Crystal record: Pb4HgO5 (I4/m)

This crystal was modelled from Cd4HgO5 (I4/m) by replacing Cd by Pb.

We optimised the atoms and lattice with plane-wave PBEsol in VASP, keeping the symmetry. We then ran the hybrid HSE06 (VASP) on the result. For comparison we relaxed it with the machine-learned potential SevenNet-0.

Computing times, on virtual CPUs of a shared AMD EPYC server
Method | k-points | One run
PBEsol (VASP) | 7×7×7 | 3.7 min on 2 CPUs
MS-PBEl (VASP) | 7×7×7 | 4.9 min on 4 CPUs
HSE06 (VASP) | 4×4×4 | 42 min on 16 CPUs
SevenNet-0 | n/a | under 1 s on 1 CPU
One run is the wall time to compute the 10-atom cell from scratch, at fixed geometry with those k-points, plus any analysis of its bands, orbitals and charges, which differs between methods.

A machine-learned potential finds that this structure, once disturbed, distorts and gains at least 102 meV per atom. Spin-orbit coupling is left out of the properties listed below, though the crystal holds Hg and Pb. Optical values are for the mean permittivity over polarisations, from direct transitions, broadened by 0.1 eV or more, and lack excitons, local fields and phonons. They have a k-mesh of their own (10×10×10), which can leave them a few per cent off. For HSE06 they come from the transitions of PBEsol, all moved by the difference between the direct gaps, which can jump by a few tenths of an eV where that gap changes its k-point or its bands. The onset of absorption is not the band gap. In tests on known crystals, it was typically 23% too low in PBEsol and 8% too low in r2SCAN, but 9% too high with the hybrid HSE06.

The crystal is tetragonal (I4/m). Its primitive cell in POSCAR format:
Pb4HgO5
1.0
-4.1165 4.1165 2.5104
4.1165 -4.1165 2.5104
4.1165 4.1165 -2.5104
O Pb Hg
5 4 1
Direct
0.5 0.5 0
0.1253 0.7406 0.8659
0.8747 0.2594 0.1341
0.2594 0.1253 0.3847
0.7406 0.8747 0.6153
0.2061 0.3983 0.6044
0.7939 0.6017 0.3956
0.6017 0.2061 0.8078
0.3983 0.7939 0.1922
0 0 0

Band gap (eV): PBEsol gives 0.85, HSE06 gives 1.69
Formation energy (eV/atom): PBEsol gives −0.858
Volume per atom (Å³): PBEsol gives 17.02, SevenNet-0 gives 18.09
Onset of strong absorption (10 per μm), in eV: PBEsol gives 1.47, HSE06 gives 2.03
Reflectance at 589 nm (%): PBEsol gives 38.1, HSE06 gives 34.4
Refractive index at 589 nm: PBEsol gives 3.71, HSE06 gives 3.74

In PBEsol the gap is nearly direct; the valence edge is mainly O p. PBEsol in the program GPAW has no result, as it relaxes the crystal to another structure. AM05 in the program Quantum ESPRESSO has no result, as its relaxation didn't settle in 14 steps.

At 0 K, SevenNet-0 finds it unstable, with imaginary vibration at the zone centre (down to 128i cm⁻¹).